InHg3O2 (Pmma)

This crystal was modelled from InCu3O2 (Pmma; itself made from Cu2O by substitution) by replacing Cu by Hg.

Method
The geometry is from PBE (VASP, 520 eV cutoff) under symmetry constraints. Values from the machine-learned potential MACE-MPA-0 follow a separate relaxation.

Computing times, on virtual CPUs of a shared server
Method | k-points | One run
PBE (VASP) | 4×5×6 | 2.9 min on 4 CPUs
MACE-MPA-0 | n/a | under 1 s on 1 CPU
One run is the wall time to compute the 12-atom cell from scratch, at fixed geometry with those k-points, plus any analysis of its bands, orbitals and charges, which differs between methods.

An atom moved by 2.6 Å as the cell relaxed, so its bonds may not be those that it was built with. The cell's proportions changed by 30% as it relaxed. A machine-learned potential finds that this structure, once disturbed, distorts and gains at least 136 meV per atom. The density of states is a broadened average over interpolated bands, and can be 20% or more from the value at the Fermi level itself.

Properties
Formation energy (eV/atom): PBE gives −0.195, MACE-MPA-0 gives −0.341
Volume per atom (Å³): PBE gives 23.28, MACE-MPA-0 gives 21.76
Density of states within 0.4 eV of E_F (states/eV per atom): PBE gives 0.27

It has no band gap in PBE. Local-orbital revPBE in the program SIESTA has no result, as it relaxes the crystal to another structure.

Stability
At 0 K, MACE-MPA-0 finds it unstable, with imaginary vibration at the zone centre (down to 62i cm⁻¹).

Structure
The crystal is orthorhombic (Pmma). Its primitive cell in POSCAR format:
InHg3O2
1.0
7.1514 0 0
0 6.3502 0
0 0 6.1518
O Hg In
4 6 2
Direct
0.75 0.5 0.9317
0.75 0 0.6729
0.25 0 0.3271
0.25 0.5 0.0683
0.5 0.5 0.5
0.75 0.7921 0.0772
0 0.5 0.5
0.75 0.2079 0.0772
0.25 0.2079 0.9228
0.25 0.7921 0.9228
0 0 0.5
0.5 0 0.5